Monoclinic Ni2RhTe4 from first principles

Ni2RhTe4 was built from Rh3Te4 (C2/m) by replacing 66.7% of the Rh by Ni in an ordered pattern.

We optimised the atoms and lattice with plane-wave PBEsol in VASP, keeping the symmetry. We then ran LAK (VASP) on the result. For comparison we relaxed it with the machine-learned potential MACE-MPA-0.

Computing times, on virtual CPUs of a shared server
Method | k-points | One run
PBEsol (VASP) | 9×9×6 | 5.3 min on 2 CPUs
LAK (VASP) | 9×9×6 | 9.4 min on 8 CPUs
MACE-MPA-0 | n/a | under 1 s on 1 CPU
One run is the wall time to compute the 7-atom cell from scratch, at fixed geometry with those k-points, plus any analysis of its bands, orbitals and charges, which differs between methods.

The density of states is a broadened average over interpolated bands, and can be 20% or more from the value at the Fermi level itself. The properties listed below are for a state with no moment on Ni.

data_Ni2RhTe4
_symmetry_space_group_name_H-M 'C2/m'
_symmetry_Int_Tables_number 12
_cell_length_a 12.46
_cell_length_b 3.978
_cell_length_c 6.636
_cell_angle_alpha 90
_cell_angle_beta 120.41
_cell_angle_gamma 90
loop_
_atom_site_label
_atom_site_fract_x
_atom_site_fract_y
_atom_site_fract_z
Ni1 0.2595 0 0.2758
Rh1 0 0 0
Te1 0.1222 0 0.4689
Te2 0.3641 0 0.0229

Method | Formation energy (eV/atom) | Volume per atom (Å³) | Bulk modulus (GPa) | Density of states within 0.4 eV of E_F (states/eV per atom)
PBEsol | −0.304 | 20.26 | n/a | 0.59
MACE-MPA-0 | −0.296 | 21.46 | 81 | n/a
LAK | n/a | n/a | n/a | 0.54

It has no band gap in PBEsol, and the states at the Fermi level are mainly Ni d and Te p. Local-orbital PBEsol in the program SIESTA disagrees on the formation energy, giving −0.172 eV/atom.

At 0 K, MACE-MPA-0 finds no imaginary vibration in a supercell of 56 atoms.